Computed properties of Sr3MgGe2 (Pn-3m)

This crystal was built from Mg2Ge (Fm-3m) by replacing 75% of the Mg by Sr in an ordered pattern.

VASP relaxed the cell in r2SCAN, with PBE PAW potentials (Mg, Ge_d, Sr_sv), a 500 eV cutoff, Gaussian smearing of 0.02 eV. A copy was also relaxed with PBEsol (VASP) and the machine-learned potential PET-OMAD-S.

Computing times, on virtual CPUs of a shared Intel Xeon server
Method | k-points | One run
r2SCAN (VASP) | 4×4×4 | 5.3 min on 2 CPUs
PBEsol (VASP) | 4×4×4 | 3 min on 1 CPU
HSE06 (VASP) | 2×2×2 | 3.4 min on 8 CPUs
PET-OMAD-S | n/a | under 1 s on 1 CPU
One run is the wall time to compute the 12-atom cell from scratch, at fixed geometry with those k-points, plus any analysis of its bands, orbitals and charges, which differs between methods.

A machine-learned potential finds that this structure, once disturbed, distorts and gains at least 46 meV per atom.

The crystal is cubic (Pn-3m). Its primitive cell in fractional coordinates:
a, b, c = 7.423, 7.423, 7.423 Å; α, β, γ = 90°, 90°, 90°
Sr 0.25 0.25 0.25
Sr 0.25 0.75 0.75
Sr 0.75 0.75 0.25
Sr 0.75 0.75 0.75
Sr 0.75 0.25 0.25
Sr 0.25 0.25 0.75
Mg 0.75 0.25 0.75
Mg 0.25 0.75 0.25
Ge 0 0 0
Ge 0 0.5 0.5
Ge 0.5 0 0.5
Ge 0.5 0.5 0

Method | Formation energy (eV/atom) | Volume per atom (Å³)
r2SCAN | −0.464 | 34.08
PBEsol | −0.378 | 33.17
PET-OMAD-S | −0.388 | 33.00

It has no band gap in r2SCAN. The hybrid B3LYP in the program VASP has no result, as it ends with partly filled bands, in which exact exchange at long range can trap a run.

At 0 K, PBEsol finds it unstable, with imaginary vibration at the zone centre (down to 65i cm⁻¹).